Relaxed structures: Li2Sr6SbAsO12

Biaxial strain was applied to Li2Sr6SbAsO12 in the (11-20) plane. Positive strain is tensile. The atoms and the rest of the lattice relaxed, so that the only stress is the imposed one.

Li2Sr6SbAsO12 (R-3), relaxed in r2SCAN:
{"group": "R-3", "cell": {"a": 9.662, "c": 11.066}, "sites": [["As", "3a", 0, 0, 0], ["Li", "6c", 0, 0, 0.2398], ["O", "18f", 0.0197, 0.1652, 0.9002], ["O", "18f", 0.0211, 0.8446, 0.3943], ["Sb", "3b", 0, 0, 0.5], ["Sr", "18f", 0.0046, 0.3562, 0.7519]]}

Li2Sr6SbAsO12 (R-3), relaxed in PBEsol:
{"group": "R-3", "cell": {"a": 9.609, "c": 11.039}, "sites": [["As", "3a", 0, 0, 0], ["Li", "6c", 0, 0, 0.2406], ["O", "18f", 0.02, 0.1668, 0.8997], ["O", "18f", 0.0216, 0.8435, 0.3936], ["Sb", "3b", 0, 0, 0.5], ["Sr", "18f", 0.0046, 0.3564, 0.752]]}

Li2Sr6SbAsO12 (R-3), -1.6% biaxial strain in the (11-20) plane, relaxed in r2SCAN:
{"group": "P-1", "cell": {"a": 6.581, "b": 6.672, "c": 6.673, "alpha": 94.0, "beta": 92.47, "gamma": 92.47}, "sites": [["As", "1a", 0, 0, 0], ["Li", "2i", 0.242, 0.2404, 0.2417], ["O", "2i", 0.0438, 0.9172, 0.7337], ["O", "2i", 0.0827, 0.2645, 0.9558], ["O", "2i", 0.2147, 0.418, 0.5507], ["O", "2i", 0.2679, 0.9538, 0.0781], ["O", "2i", 0.4119, 0.547, 0.2184], ["O", "2i", 0.4543, 0.7842, 0.587], ["Sb", "1h", 0.5, 0.5, 0.5], ["Sr", "2i", 0.105, 0.7568, 0.3947], ["Sr", "2i", 0.2429, 0.6047, 0.8961], ["Sr", "2i", 0.3952, 0.1058, 0.7582]]}

Li2Sr6SbAsO12 (R-3), -1.6% biaxial strain in the (11-20) plane, relaxed in PBEsol:
{"group": "P-1", "cell": {"a": 6.551, "b": 6.643, "c": 6.643, "alpha": 93.91, "beta": 92.36, "gamma": 92.36}, "sites": [["As", "1a", 0, 0, 0], ["Li", "2i", 0.2425, 0.241, 0.2424], ["O", "2i", 0.0444, 0.9171, 0.7316], ["O", "2i", 0.0829, 0.2664, 0.9552], ["O", "2i", 0.2124, 0.4179, 0.5511], ["O", "2i", 0.27, 0.9531, 0.0782], ["O", "2i", 0.4117, 0.5476, 0.2162], ["O", "2i", 0.4539, 0.7865, 0.5871], ["Sb", "1h", 0.5, 0.5, 0.5], ["Sr", "2i", 0.1053, 0.757, 0.3946], ["Sr", "2i", 0.2428, 0.6047, 0.8958], ["Sr", "2i", 0.3951, 0.1061, 0.7584]]}

Li2Sr6SbAsO12 (R-3), -0.8% biaxial strain in the (11-20) plane, relaxed in r2SCAN:
{"group": "P-1", "cell": {"a": 6.634, "b": 6.679, "c": 6.68, "alpha": 93.25, "beta": 92.48, "gamma": 92.49}, "sites": [["As", "1a", 0, 0, 0], ["Li", "2i", 0.2411, 0.2402, 0.2407], ["O", "2i", 0.0448, 0.9185, 0.7343], ["O", "2i", 0.0815, 0.2647, 0.955], ["O", "2i", 0.2163, 0.4167, 0.5503], ["O", "2i", 0.2664, 0.9539, 0.0792], ["O", "2i", 0.4135, 0.5483, 0.2181], ["O", "2i", 0.4524, 0.7833, 0.5859], ["Sb", "1h", 0.5, 0.5, 0.5], ["Sr", "2i", 0.1043, 0.7566, 0.3952], ["Sr", "2i", 0.2432, 0.6046, 0.8962], ["Sr", "2i", 0.3954, 0.1047, 0.7573]]}

Li2Sr6SbAsO12 (R-3), -0.8% biaxial strain in the (11-20) plane, relaxed in PBEsol:
{"group": "P-1", "cell": {"a": 6.604, "b": 6.65, "c": 6.65, "alpha": 93.15, "beta": 92.38, "gamma": 92.37}, "sites": [["As", "1a", 0, 0, 0], ["Li", "2i", 0.2418, 0.2416, 0.2408], ["O", "2i", 0.0454, 0.7322, 0.9184], ["O", "2i", 0.0816, 0.9544, 0.2667], ["O", "2i", 0.2139, 0.5508, 0.4167], ["O", "2i", 0.2685, 0.0792, 0.9532], ["O", "2i", 0.4133, 0.2159, 0.5489], ["O", "2i", 0.452, 0.5861, 0.7855], ["Sb", "1h", 0.5, 0.5, 0.5], ["Sr", "2i", 0.1045, 0.3952, 0.7568], ["Sr", "2i", 0.243, 0.896, 0.6046], ["Sr", "2i", 0.3953, 0.7576, 0.1049]]}

Li2Sr6SbAsO12 (R-3), +0.8% biaxial strain in the (11-20) plane, relaxed in r2SCAN:
{"group": "P-1", "cell": {"a": 6.695, "b": 6.697, "c": 6.741, "alpha": 92.52, "beta": 92.52, "gamma": 91.76}, "sites": [["As", "1a", 0, 0, 0], ["Li", "2i", 0.239, 0.2391, 0.238], ["O", "2i", 0.0466, 0.7346, 0.9214], ["O", "2i", 0.0811, 0.9547, 0.2636], ["O", "2i", 0.2172, 0.5511, 0.4177], ["O", "2i", 0.2644, 0.0787, 0.9532], ["O", "2i", 0.4167, 0.2188, 0.552], ["O", "2i", 0.4515, 0.5862, 0.7808], ["Sb", "1h", 0.5, 0.5, 0.5], ["Sr", "2i", 0.1033, 0.3959, 0.756], ["Sr", "2i", 0.2446, 0.8977, 0.6042], ["Sr", "2i", 0.396, 0.7562, 0.1028]]}

Li2Sr6SbAsO12 (R-3), +0.8% biaxial strain in the (11-20) plane, relaxed in PBEsol:
{"group": "P-1", "cell": {"a": 6.665, "b": 6.666, "c": 6.71, "alpha": 92.4, "beta": 92.41, "gamma": 91.64}, "sites": [["As", "1a", 0, 0, 0], ["Li", "2i", 0.2399, 0.2401, 0.239], ["O", "2i", 0.0473, 0.7324, 0.9213], ["O", "2i", 0.0813, 0.954, 0.2656], ["O", "2i", 0.2149, 0.5516, 0.4175], ["O", "2i", 0.2664, 0.0788, 0.9524], ["O", "2i", 0.4165, 0.2165, 0.5525], ["O", "2i", 0.451, 0.5864, 0.7831], ["Sb", "1h", 0.5, 0.5, 0.5], ["Sr", "2i", 0.1035, 0.3959, 0.7562], ["Sr", "2i", 0.2443, 0.8975, 0.6041], ["Sr", "2i", 0.396, 0.7565, 0.1029]]}

Li2Sr6SbAsO12 (R-3), +1.6% biaxial strain in the (11-20) plane, relaxed in r2SCAN:
{"group": "P-1", "cell": {"a": 6.703, "b": 6.707, "c": 6.795, "alpha": 92.53, "beta": 92.55, "gamma": 91.02}, "sites": [["As", "1a", 0, 0, 0], ["Li", "2i", 0.2383, 0.2381, 0.2355], ["O", "2i", 0.0473, 0.734, 0.923], ["O", "2i", 0.0822, 0.9552, 0.2621], ["O", "2i", 0.2166, 0.5529, 0.4206], ["O", "2i", 0.2637, 0.0772, 0.9521], ["O", "2i", 0.4181, 0.22, 0.5546], ["O", "2i", 0.4533, 0.5879, 0.7795], ["Sb", "1h", 0.5, 0.5, 0.5], ["Sr", "2i", 0.1029, 0.3963, 0.7553], ["Sr", "2i", 0.2456, 0.899, 0.604], ["Sr", "2i", 0.3964, 0.756, 0.102]]}

Li2Sr6SbAsO12 (R-3), +1.6% biaxial strain in the (11-20) plane, relaxed in PBEsol:
{"group": "P-1", "cell": {"a": 6.672, "b": 6.675, "c": 6.764, "alpha": 92.42, "beta": 92.43, "gamma": 90.9}, "sites": [["As", "1a", 0, 0, 0], ["Li", "2i", 0.2394, 0.2393, 0.2368], ["O", "2i", 0.048, 0.7319, 0.923], ["O", "2i", 0.0824, 0.9546, 0.2641], ["O", "2i", 0.2142, 0.5533, 0.4205], ["O", "2i", 0.2658, 0.0774, 0.9513], ["O", "2i", 0.4179, 0.2177, 0.5551], ["O", "2i", 0.4528, 0.5882, 0.7817], ["Sb", "1h", 0.5, 0.5, 0.5], ["Sr", "2i", 0.1032, 0.3963, 0.7556], ["Sr", "2i", 0.2454, 0.8988, 0.6039], ["Sr", "2i", 0.3965, 0.7563, 0.1021]]}

Li2Sr6SbAsO12 (R-3), +1.6% biaxial strain in the (11-20) plane, other dimensions held, relaxed in r2SCAN:
{"group": "P-1", "cell": {"a": 6.739, "b": 6.739, "c": 6.795, "alpha": 92.52, "beta": 92.52, "gamma": 91.59}, "sites": [["As", "1a", 0, 0, 0], ["Li", "2i", 0.2375, 0.2377, 0.2358], ["O", "2i", 0.0464, 0.7351, 0.9228], ["O", "2i", 0.0804, 0.9551, 0.2625], ["O", "2i", 0.218, 0.552, 0.4192], ["O", "2i", 0.2635, 0.0774, 0.9531], ["O", "2i", 0.4179, 0.22, 0.5533], ["O", "2i", 0.4515, 0.586, 0.7796], ["Sb", "1h", 0.5, 0.5, 0.5], ["Sr", "2i", 0.1022, 0.3965, 0.7552], ["Sr", "2i", 0.2455, 0.8989, 0.6037], ["Sr", "2i", 0.3964, 0.7557, 0.1016]]}

Li2Sr6SbAsO12 (R-3), +1.6% biaxial strain in the (11-20) plane, other dimensions held, relaxed in PBEsol:
{"group": "P-1", "cell": {"a": 6.708, "b": 6.708, "c": 6.764, "alpha": 92.41, "beta": 92.41, "gamma": 91.48}, "sites": [["As", "1a", 0, 0, 0], ["Li", "2i", 0.2386, 0.2388, 0.2371], ["O", "2i", 0.0471, 0.733, 0.9227], ["O", "2i", 0.0806, 0.9544, 0.2646], ["O", "2i", 0.2157, 0.5524, 0.4191], ["O", "2i", 0.2656, 0.0775, 0.9524], ["O", "2i", 0.4177, 0.2177, 0.5538], ["O", "2i", 0.451, 0.5861, 0.7818], ["Sb", "1h", 0.5, 0.5, 0.5], ["Sr", "2i", 0.1024, 0.3965, 0.7555], ["Sr", "2i", 0.2452, 0.8988, 0.6035], ["Sr", "2i", 0.3965, 0.756, 0.1017]]}
